ScAlTe2 (P-6m2)

This crystal was derived from ScTe (P63/mmc) by making a 2 + 2 superlattice of Sc and Al (0001) planes.

How was it computed?
We optimised the atoms and lattice with plane-wave r2SCAN in our DFT code, keeping the symmetry. For comparison we relaxed it with the hybrid HSE06 (our DFT code), PBEsol (our DFT code) and the machine-learned potential PET-OMat-S.

Computing times, on virtual CPUs of a shared AMD EPYC server
Method | k-points | One run
r2SCAN (our DFT code) | 10×10×3 | 58 s on 1 CPU
r2SCAN (VASP) | 10×10×3 | not given
PBEsol (our DFT code) | 10×10×3 | 32 s on 1 CPU
r2SCAN+D3(BJ)-ATM (our DFT code) | 10×10×3 | 31 s on 1 CPU
mBEEF (VASP) | 10×10×3 | not given
HSE06 (our DFT code) | 10×10×3 | 68 s on 8 CPUs
PET-OMat-S | n/a | under 1 s on 1 CPU
One run is the wall time to compute the 8-atom cell from scratch, at fixed geometry with those k-points, plus any analysis of its bands, orbitals and charges, which differs between methods.

HSE06 tends to make a metal's bands too wide and its moments too large, so a GGA is often nearer to measurement. The density of states is a broadened average over interpolated bands, and can be 20% or more from the value at the Fermi level itself.

Where are the atoms?
Hexagonal, P-6m2 (No. 187), with a = 4.080 Å, c = 14.877 Å
Al 2h (1/3, 2/3, 0.3793)
Sc 2i (2/3, 1/3, 0.1217)
Te 2g (0, 0, 0.2374), 1c (1/3, 2/3, 0), 1f (2/3, 1/3, 1/2)

What is known of its stability?
At 0 K, PBEsol finds no imaginary vibration at the zone centre.

What does the calculation predict?
Property | Method and value
Formation energy (eV/atom) | r2SCAN gives −0.755, HSE06 gives −0.781, PBEsol gives −0.692, PET-OMat-S gives −0.663
Volume per atom (Å³) | r2SCAN gives 26.81, HSE06 gives 27.04, PBEsol gives 25.08, PET-OMat-S gives 26.30
Bulk modulus (GPa) | PBEsol gives 44, PET-OMat-S gives 39
Density of states within 0.4 eV of E_F (states/eV per atom) | r2SCAN gives 0.45, HSE06 gives 0.26, PBEsol gives 0.52
Shear modulus (GPa) | PBEsol gives 32, PET-OMat-S gives 27
Debye temperature from elasticity (K) | PBEsol gives 273, PET-OMat-S gives 253

It has no band gap in r2SCAN. It has none in HSE06 either.